Relaxed structures: KCd4P3

The amount of Ag in strained KCd4P3 was varied, by putting it in place of one Cd atom (3-fold site) in cells of 32 and 8 atoms. In each cell the atoms and the lattice normal to the strained plane relaxed.

KCd4P3 (R-3m), under -3% of biaxial strain in the (0001) plane, relaxed in PBEsol:
{"group": "R-3m", "cell": {"a": 4.199, "c": 35.921}, "sites": [["Cd", "6c", 0, 0, 0.0893], ["Cd", "6c", 0, 0, 0.3007], ["K", "3b", 0, 0, 0.5], ["P", "3a", 0, 0, 0], ["P", "6c", 0, 0, 0.2286]]}

Ag substituting for Cd (3-fold site) in KCd4P3 (R-3m), under -3% of biaxial strain in the (0001) plane, 6.25% Ag, spin-polarized, relaxed in PBEsol:
{"group": "R3m", "cell": {"a": 8.397, "c": 35.958}, "sites": [["Ag", "3a", 0, 0, 0.4067], ["Cd", "3a", 0, 0, 0.197], ["Cd", "3a", 0, 0, 0.5858], ["Cd", "3a", 0, 0, 0.7996], ["Cd", "9b", 0.002, 0.501, 0.59], ["Cd", "9b", 0.1681, 0.3362, 0.7444], ["Cd", "9b", 0.1741, 0.3483, 0.5332], ["Cd", "9b", 0.1774, 0.3548, 0.134], ["K", "3a", 0, 0, 0.0012], ["K", "9b", 0.0018, 0.5009, 0.0002], ["P", "3a", 0, 0, 0.2691], ["P", "3a", 0, 0, 0.5056], ["P", "3a", 0, 0, 0.728], ["P", "9b", 0.0002, 0.5001, 0.4987], ["P", "9b", 0.0019, 0.5009, 0.2722], ["P", "9b", 0.1695, 0.3391, 0.0629]]}

Ag substituting for Cd (3-fold site) in KCd4P3 (R-3m), under -3% of biaxial strain in the (0001) plane, 25% Ag, spin-polarized, relaxed in PBEsol:
8
Lattice="2.0993 -3.636 0 2.0993 3.636 0 -2.0993 1.212 12.046" pbc="T T T"
P 0 0 0.086
Cd 2.099 1.212 1.2
Cd 0 0 3.148
P 2.099 1.212 3.818
K 0 2.424 6.039
P 0 0 8.352
Ag 2.099 1.212 8.645
Cd 0 0 10.874
